Relaxed structures: ScAlN2

In ScAlN2 at 5 GPa, every Al atom was replaced by B, Ga or In. Each began in the structure of ScAlN2, and the atoms and the lattice relaxed at 5 GPa within its symmetry.

ScAlN2 (P3m1), at 5 GPa, relaxed in PBEsol (VASP):
{"group": "P3m1", "cell": {"a": 3.314, "c": 5.004}, "sites": [["Al", "1a", 0, 0, 0.4965], ["N", "1a", 0, 0, 0.8701], ["N", "1c", "2/3", "1/3", 0.4095], ["Sc", "1c", "2/3", "1/3", 0.984]]}

ScAlN2 (P3m1), at 5 GPa, relaxed in PBE (GPAW):
{"group": "P3m1", "cell": {"a": 3.322, "c": 5.101}, "sites": [["Al", "1a", 0, 0, 0.4989], ["N", "1a", 0, 0, 0.868], ["N", "1c", "2/3", "1/3", 0.4064], ["Sc", "1c", "2/3", "1/3", 0.9867]]}

ScBN2 (P3m1), at 5 GPa, relaxed in PBE (GPAW):
{"group": "P3m1", "cell": {"a": 3.042, "c": 4.97}, "sites": [["B", "1a", 0, 0, 0.522], ["N", "1a", 0, 0, 0.8183], ["N", "1c", "2/3", "1/3", 0.4217], ["Sc", "1c", "2/3", "1/3", 0.998]]}

ScGaN2 (P3m1), at 5 GPa, relaxed in PBE (GPAW):
{"group": "P3m1", "cell": {"a": 3.38, "c": 5.227}, "sites": [["Ga", "1a", 0, 0, 0.4994], ["N", "1a", 0, 0, 0.878], ["N", "1c", "2/3", "1/3", 0.3948], ["Sc", "1c", "2/3", "1/3", 0.9879]]}

ScInN2 (P3m1), at 5 GPa, relaxed in PBEsol (VASP):
{"group": "P3m1", "cell": {"a": 3.515, "c": 5.334}, "sites": [["In", "1a", 0, 0, 0.4948], ["N", "1a", 0, 0, 0.8996], ["N", "1c", "2/3", "1/3", 0.3774], ["Sc", "1c", "2/3", "1/3", 0.9882]]}

ScInN2 (P3m1), at 5 GPa, relaxed in PBE (GPAW):
{"group": "P3m1", "cell": {"a": 3.531, "c": 5.431}, "sites": [["In", "1a", 0, 0, 0.4971], ["N", "1a", 0, 0, 0.8978], ["N", "1c", "2/3", "1/3", 0.3748], ["Sc", "1c", "2/3", "1/3", 0.9903]]}
